Crystal record: VCo2NiSi2 (Pmc21)

The starting structure is that of VCoSi (Pnma), with 1/2 of the V replaced by Ni in one ordered arrangement.

VASP relaxed the cell in PBE, with PBE PAW potentials (Si, V_sv, Co, Ni), a 500 eV cutoff, Gaussian smearing of 0.1 eV. That geometry also served for r2SCAN (VASP). A copy was also relaxed with the machine-learned potential SevenNet-0.

Computing times, on virtual CPUs of a shared server
Method | k-points | One run
PBE (VASP) | 9×5×6 | 3 min on 8 CPUs
r2SCAN (VASP) | 9×5×6 | 11 min on 12 CPUs
SevenNet-0 | n/a | under 1 s on 1 CPU
One run is the wall time to compute the 12-atom cell from scratch, at fixed geometry with those k-points, plus any analysis of its bands, orbitals and charges, which differs between methods.

The density of states is a broadened average over interpolated bands, and can be 20% or more from the value at the Fermi level itself. The spins were started parallel, and another order may lie lower. The k-mesh alone can make changes of about 3% in the density of states, so its trend here is hardly resolved.

Property | PBE | SevenNet-0 | r2SCAN
Formation energy (eV/atom) | −0.463 | −0.545 | n/a
Spin moment per atom (μB) | 0.32 | n/a | 0.48
Volume per atom (Å³) | 11.81 | 11.65 | n/a
Bulk modulus (GPa) | n/a | 189 | n/a
Density of states within 0.4 eV of E_F (states/eV per atom) | 0.91 | n/a | 0.65

It has no band gap in PBE, and the states at the Fermi level are mainly Co d and V d.

At 0 K, SevenNet-0 finds no imaginary vibration in a supercell of 24 atoms.

The crystal is orthorhombic (Pmc21). Its primitive cell in fractional coordinates:
a, b, c = 3.588, 6.77, 5.833 Å; α, β, γ = 90°, 90°, 90°
Si 0.5 0.3695 0.233
Si 0.5 0.6305 0.733
Si 0 0.1158 0.7685
Si 0 0.8842 0.2685
V 0 0.4255 0.5293
V 0 0.5745 0.0293
Co 0.5 0.6902 0.3484
Co 0.5 0.3098 0.8484
Co 0 0.1922 0.1464
Co 0 0.8078 0.6464
Ni 0.5 0.9173 0.9745
Ni 0.5 0.0827 0.4745